Relaxed structures: Hf2NbAg

In Hf2NbAg, every Nb atom was replaced by Ti, Zr or W. Each began in the structure of Hf2NbAg, and the atoms and the lattice relaxed within its symmetry.

Hf2NbAg (P4/mmm), relaxed in r2SCAN (our DFT code):
{"group": "P4/mmm", "cell": {"a": 3.378, "c": 6.936}, "sites": [["Ag", "1d", 0.5, 0.5, 0.5], ["Hf", "2g", 0, 0, 0.2386], ["Nb", "1c", 0.5, 0.5, 0]]}

Hf2NbAg (P4/mmm), relaxed in rev-vdW-DF2 (Quantum ESPRESSO):
{"group": "P4/mmm", "cell": {"a": 3.381, "c": 6.803}, "sites": [["Ag", "1d", 0.5, 0.5, 0.5], ["Hf", "2g", 0, 0, 0.2385], ["Nb", "1c", 0.5, 0.5, 0]]}

Hf2NbAg (P4/mmm), relaxed in r2SCAN-L (VASP):
{"group": "P4/mmm", "cell": {"a": 3.38, "c": 6.97}, "sites": [["Ag", "1d", 0.5, 0.5, 0.5], ["Hf", "2g", 0, 0, 0.238], ["Nb", "1c", 0.5, 0.5, 0]]}

Hf2NbAg (P4/mmm), relaxed in r2SCAN+rVV10 (VASP):
{"group": "P4/mmm", "cell": {"a": 3.376, "c": 6.866}, "sites": [["Ag", "1d", 0.5, 0.5, 0.5], ["Hf", "2g", 0, 0, 0.2402], ["Nb", "1c", 0.5, 0.5, 0]]}

Hf2NbAg (P4/mmm), relaxed in HSE06 (our DFT code):
{"group": "P4/mmm", "cell": {"a": 3.359, "c": 7.119}, "sites": [["Ag", "1d", 0.5, 0.5, 0.5], ["Hf", "2g", 0, 0, 0.2375], ["Nb", "1c", 0.5, 0.5, 0]]}

Hf2NbAg (P4/mmm), relaxed in HISS (our DFT code) (doubtful: it relaxed to a cell whose proportions differ from the given one's by over 8%):
{"group": "P4/mmm", "cell": {"a": 3.262, "c": 7.616}, "sites": [["Ag", "1d", 0.5, 0.5, 0.5], ["Hf", "2g", 0, 0, 0.2431], ["Nb", "1c", 0.5, 0.5, 0]]}

Hf2NbAg (P4/mmm), relaxed in LDA (SIESTA):
{"group": "P4/mmm", "cell": {"a": 3.337, "c": 6.61}, "sites": [["Ag", "1d", 0.5, 0.5, 0.5], ["Hf", "2g", 0, 0, 0.2407], ["Nb", "1c", 0.5, 0.5, 0]]}

Hf2TiAg (P4/mmm), relaxed in PBEsol (our DFT code):
{"group": "P4/mmm", "cell": {"a": 3.061, "c": 8.09}, "sites": [["Ag", "1d", 0.5, 0.5, 0.5], ["Hf", "2g", 0, 0, 0.2458], ["Ti", "1c", 0.5, 0.5, 0]]}

Hf2TiAg (P4/mmm), relaxed in r2SCAN-L (VASP):
{"group": "P4/mmm", "cell": {"a": 3.098, "c": 8.172}, "sites": [["Ag", "1d", 0.5, 0.5, 0.5], ["Hf", "2g", 0, 0, 0.2452], ["Ti", "1c", 0.5, 0.5, 0]]}

Hf2TiAg (P4/mmm), relaxed in r2SCAN+rVV10 (VASP):
{"group": "P4/mmm", "cell": {"a": 3.086, "c": 8.095}, "sites": [["Ag", "1d", 0.5, 0.5, 0.5], ["Hf", "2g", 0, 0, 0.2474], ["Ti", "1c", 0.5, 0.5, 0]]}

Hf2TiAg (P4/mmm), relaxed in HSE06 (our DFT code):
{"group": "P4/mmm", "cell": {"a": 3.108, "c": 8.21}, "sites": [["Ag", "1d", 0.5, 0.5, 0.5], ["Hf", "2g", 0, 0, 0.2453], ["Ti", "1c", 0.5, 0.5, 0]]}

Hf2TiAg (P4/mmm), relaxed in HISS (our DFT code):
{"group": "P4/mmm", "cell": {"a": 3.112, "c": 8.201}, "sites": [["Ag", "1d", 0.5, 0.5, 0.5], ["Hf", "2g", 0, 0, 0.2454], ["Ti", "1c", 0.5, 0.5, 0]]}

Hf2TiAg (P4/mmm), relaxed in LDA (SIESTA):
{"group": "P4/mmm", "cell": {"a": 3.017, "c": 7.979}, "sites": [["Ag", "1d", 0.5, 0.5, 0.5], ["Hf", "2g", 0, 0, 0.2462], ["Ti", "1c", 0.5, 0.5, 0]]}

Hf2ZrAg (P4/mmm), relaxed in PBEsol (our DFT code):
{"group": "P4/mmm", "cell": {"a": 3.154, "c": 8.206}, "sites": [["Ag", "1d", 0.5, 0.5, 0.5], ["Hf", "2g", 0, 0, 0.2612], ["Zr", "1c", 0.5, 0.5, 0]]}

Hf2ZrAg (P4/mmm), relaxed in r2SCAN-L (VASP):
{"group": "P4/mmm", "cell": {"a": 3.19, "c": 8.321}, "sites": [["Ag", "1d", 0.5, 0.5, 0.5], ["Hf", "2g", 0, 0, 0.261], ["Zr", "1c", 0.5, 0.5, 0]]}

Hf2ZrAg (P4/mmm), relaxed in r2SCAN+rVV10 (VASP):
{"group": "P4/mmm", "cell": {"a": 3.177, "c": 8.242}, "sites": [["Ag", "1d", 0.5, 0.5, 0.5], ["Hf", "2g", 0, 0, 0.2627], ["Zr", "1c", 0.5, 0.5, 0]]}

Hf2ZrAg (P4/mmm), relaxed in HSE06 (our DFT code):
{"group": "P4/mmm", "cell": {"a": 3.207, "c": 8.317}, "sites": [["Ag", "1d", 0.5, 0.5, 0.5], ["Hf", "2g", 0, 0, 0.2616], ["Zr", "1c", 0.5, 0.5, 0]]}

Hf2ZrAg (P4/mmm), relaxed in HISS (our DFT code):
{"group": "P4/mmm", "cell": {"a": 3.213, "c": 8.343}, "sites": [["Ag", "1d", 0.5, 0.5, 0.5], ["Hf", "2g", 0, 0, 0.2628], ["Zr", "1c", 0.5, 0.5, 0]]}

Hf2ZrAg (P4/mmm), relaxed in LDA (SIESTA):
{"group": "P4/mmm", "cell": {"a": 3.114, "c": 8.071}, "sites": [["Ag", "1d", 0.5, 0.5, 0.5], ["Hf", "2g", 0, 0, 0.2619], ["Zr", "1c", 0.5, 0.5, 0]]}

Hf2WAg (P4/mmm), relaxed in PBEsol (our DFT code):
{"group": "P4/mmm", "cell": {"a": 3.332, "c": 6.694}, "sites": [["Ag", "1d", 0.5, 0.5, 0.5], ["Hf", "2g", 0, 0, 0.2319], ["W", "1c", 0.5, 0.5, 0]]}

Hf2WAg (P4/mmm), relaxed in rev-vdW-DF2 (Quantum ESPRESSO):
{"group": "P4/mmm", "cell": {"a": 3.343, "c": 6.74}, "sites": [["Ag", "1d", 0.5, 0.5, 0.5], ["Hf", "2g", 0, 0, 0.2308], ["W", "1c", 0.5, 0.5, 0]]}

Hf2WAg (P4/mmm), relaxed in r2SCAN-L (VASP):
{"group": "P4/mmm", "cell": {"a": 3.356, "c": 6.833}, "sites": [["Ag", "1d", 0.5, 0.5, 0.5], ["Hf", "2g", 0, 0, 0.2297], ["W", "1c", 0.5, 0.5, 0]]}

Hf2WAg (P4/mmm), relaxed in r2SCAN+rVV10 (VASP):
{"group": "P4/mmm", "cell": {"a": 3.339, "c": 6.742}, "sites": [["Ag", "1d", 0.5, 0.5, 0.5], ["Hf", "2g", 0, 0, 0.231], ["W", "1c", 0.5, 0.5, 0]]}

Hf2WAg (P4/mmm), relaxed in HSE06 (our DFT code):
{"group": "P4/mmm", "cell": {"a": 3.355, "c": 6.866}, "sites": [["Ag", "1d", 0.5, 0.5, 0.5], ["Hf", "2g", 0, 0, 0.2278], ["W", "1c", 0.5, 0.5, 0]]}

Hf2WAg (P4/mmm), relaxed in HISS (our DFT code):
{"group": "P4/mmm", "cell": {"a": 3.352, "c": 6.875}, "sites": [["Ag", "1d", 0.5, 0.5, 0.5], ["Hf", "2g", 0, 0, 0.2281], ["W", "1c", 0.5, 0.5, 0]]}

Hf2WAg (P4/mmm), relaxed in LDA (SIESTA):
{"group": "P4/mmm", "cell": {"a": 3.301, "c": 6.554}, "sites": [["Ag", "1d", 0.5, 0.5, 0.5], ["Hf", "2g", 0, 0, 0.2335], ["W", "1c", 0.5, 0.5, 0]]}

Hf2ZrAg (P4/mmm), held on the lattice of Hf2NbAg, relaxed in r2SCAN (our DFT code):
{"group": "P4/mmm", "cell": {"a": 3.378, "c": 6.935}, "sites": [["Ag", "1d", 0.5, 0.5, 0.5], ["Hf", "2g", 0, 0, 0.2612], ["Zr", "1c", 0.5, 0.5, 0]]}

Hf2ZrAg (P4/mmm), held on the lattice of Hf2NbAg, relaxed in PBEsol (our DFT code):
{"group": "P4/mmm", "cell": {"a": 3.37, "c": 6.755}, "sites": [["Ag", "1d", 0.5, 0.5, 0.5], ["Hf", "2g", 0, 0, 0.2588], ["Zr", "1c", 0.5, 0.5, 0]]}

Hf2ZrAg (P4/mmm), held on the lattice of Hf2NbAg, relaxed in r2SCAN-L (VASP):
{"group": "P4/mmm", "cell": {"a": 3.381, "c": 6.967}, "sites": [["Ag", "1d", 0.5, 0.5, 0.5], ["Hf", "2g", 0, 0, 0.261], ["Zr", "1c", 0.5, 0.5, 0]]}

Hf2ZrAg (P4/mmm), held on the lattice of Hf2NbAg, relaxed in r2SCAN+rVV10 (VASP):
{"group": "P4/mmm", "cell": {"a": 3.375, "c": 6.871}, "sites": [["Ag", "1d", 0.5, 0.5, 0.5], ["Hf", "2g", 0, 0, 0.2614], ["Zr", "1c", 0.5, 0.5, 0]]}

Hf2ZrAg (P4/mmm), held on the lattice of Hf2NbAg, relaxed in HSE06 (our DFT code):
{"group": "P4/mmm", "cell": {"a": 3.36, "c": 7.114}, "sites": [["Ag", "1d", 0.5, 0.5, 0.5], ["Hf", "2g", 0, 0, 0.2599], ["Zr", "1c", 0.5, 0.5, 0]]}

Hf2ZrAg (P4/mmm), held on the lattice of Hf2NbAg, relaxed in HISS (our DFT code) (doubtful: it relaxed to a cell whose proportions differ from the given one's by over 8%):
{"group": "P4/mmm", "cell": {"a": 3.254, "c": 7.655}, "sites": [["Ag", "1d", 0.5, 0.5, 0.5], ["Hf", "2g", 0, 0, 0.2628], ["Zr", "1c", 0.5, 0.5, 0]]}

Hf2ZrAg (P4/mmm), held on the lattice of Hf2NbAg, relaxed in LDA (SIESTA):
{"group": "P4/mmm", "cell": {"a": 3.338, "c": 6.608}, "sites": [["Ag", "1d", 0.5, 0.5, 0.5], ["Hf", "2g", 0, 0, 0.2581], ["Zr", "1c", 0.5, 0.5, 0]]}
